La2YIrO7 (Ama2)

La2YIrO7 was built from La3IrO7 (Cmcm) by replacing 33.3% of the La by Y in an ordered pattern.

How was it computed?
Our DFT code relaxed the cell in r2SCAN, with our DFT code's soft PAW datasets, plane waves to 500 eV, Gaussian smearing of 0.1 eV. A copy was also relaxed with PBEsol (our DFT code) and the machine-learned potential SevenNet-0.

Computing times, on virtual CPUs of a shared AMD EPYC server
Method | k-points | One run
r2SCAN (our DFT code) | 5×5×4 | 3.6 min on 2 CPUs
r2SCAN (VASP) | 5×5×4 | not given
PBEsol (our DFT code) | 5×5×4 | 3.9 min on 1 CPU
r2SCAN+rVV10 (our DFT code) | 5×5×4 | 2 min on 2 CPUs
HISS (our DFT code) | 5×5×4 | 4 min on 12 CPUs
HSE06 (our DFT code) | 5×5×4 | 3.1 min on 12 CPUs
SevenNet-0 | n/a | under 1 s on 1 CPU
One run is the wall time to compute the 22-atom cell from scratch, at fixed geometry with those k-points, plus any analysis of its bands, orbitals and charges, which differs between methods.

r2SCAN tends to overstate a metal's moments. r2SCAN often misses the gap of magnetic compounds like this one. Bulk La2YIrO7 was computed with parallel spins. At its relaxed geometry under PBEsol, one antiparallel start ends about 35 meV per magnetic atom higher, and no other order was tried.

Where are the atoms?
{"space_group": "Ama2 (No. 40)", "abc_angstrom": [7.582, 7.456, 10.84], "angles": [90, 90, 90], "sites": [["O", "4b", 0.25, 0.0838, 0.5117], ["O", "4b", 0.75, 0.0312, 0.1277], ["O", "4b", 0.25, 0.4816, 0.356], ["O", "8c", 0.0284, 0.3125, 0.1291], ["O", "8c", 0.5461, 0.1813, 0.3743], ["La", "4a", 0, 0, 0.9943], ["Y", "4b", 0.25, 0.2061, 0.7233], ["La", "4b", 0.25, 0.1912, 0.2765], ["Ir", "4a", 0, 0, 0.5035]]}

What is known of its stability?
At 0 K, SevenNet-0 finds no imaginary vibration at the zone centre.

What does the calculation predict?
Method | Formation energy (eV/atom) | Spin moment per atom (μB) | Volume per atom (Å³) | Bulk modulus (GPa)
r2SCAN | −2.895 | 0.18 | 13.93 | n/a
PBEsol | −2.712 | 0.17 | 13.62 | n/a
SevenNet-0 | −2.690 | n/a | 14.23 | 125

It has no band gap in r2SCAN, and the states at the Fermi level are mainly Ir d and O p.